Relaxed structures: InAlPSb

A uniaxial stress strained InAlPSb along [100]. Positive strain is tensile. The atoms and the rest of the lattice relaxed, so that the only stress is the imposed one.

InAlPSb (P-4m2), -1% uniaxial strain along [100], relaxed in PBEsol (VASP):
{"group": "Pmm2", "cell": {"a": 4.199, "b": 4.243, "c": 12.081}, "sites": [["Al", "1b", 0, 0.5, 0.1038], ["Al", "1c", 0.5, 0, 0.8969], ["In", "1b", 0, 0.5, 0.6205], ["In", "1c", 0.5, 0, 0.3804], ["P", "1d", 0.5, 0.5, 0.4996], ["P", "1d", 0.5, 0.5, 0.9996], ["Sb", "1a", 0, 0, 0.2325], ["Sb", "1a", 0, 0, 0.7666]]}

InAlPSb (P-4m2), -2% uniaxial strain along [100], relaxed in PBEsol (VASP):
{"group": "Pmm2", "cell": {"a": 4.157, "b": 4.247, "c": 12.141}, "sites": [["Al", "1b", 0, 0.5, 0.1042], ["Al", "1c", 0.5, 0, 0.8974], ["In", "1b", 0, 0.5, 0.621], ["In", "1c", 0.5, 0, 0.381], ["P", "1d", 0.5, 0.5, 0.4991], ["P", "1d", 0.5, 0.5, 0.9992], ["Sb", "1a", 0, 0, 0.2321], ["Sb", "1a", 0, 0, 0.766]]}

InAlPSb (P-4m2), -3% uniaxial strain along [100], relaxed in PBEsol (VASP):
{"group": "Pmm2", "cell": {"a": 4.114, "b": 4.253, "c": 12.197}, "sites": [["Al", "1b", 0, 0.5, 0.1045], ["Al", "1c", 0.5, 0, 0.8979], ["In", "1b", 0, 0.5, 0.6215], ["In", "1c", 0.5, 0, 0.3817], ["P", "1d", 0.5, 0.5, 0.4987], ["P", "1d", 0.5, 0.5, 0.9987], ["Sb", "1a", 0, 0, 0.2315], ["Sb", "1a", 0, 0, 0.7655]]}

InAlPSb (P-4m2), -3% uniaxial strain along [100], other dimensions held, relaxed in PBEsol (VASP):
{"group": "Pmm2", "cell": {"a": 4.114, "b": 4.241, "c": 12.02}, "sites": [["Al", "1b", 0, 0.5, 0.1041], ["Al", "1c", 0.5, 0, 0.8983], ["In", "1b", 0, 0.5, 0.6215], ["In", "1c", 0.5, 0, 0.3816], ["P", "1d", 0.5, 0.5, 0.4987], ["P", "1d", 0.5, 0.5, 0.9987], ["Sb", "1a", 0, 0, 0.2312], ["Sb", "1a", 0, 0, 0.7659]]}
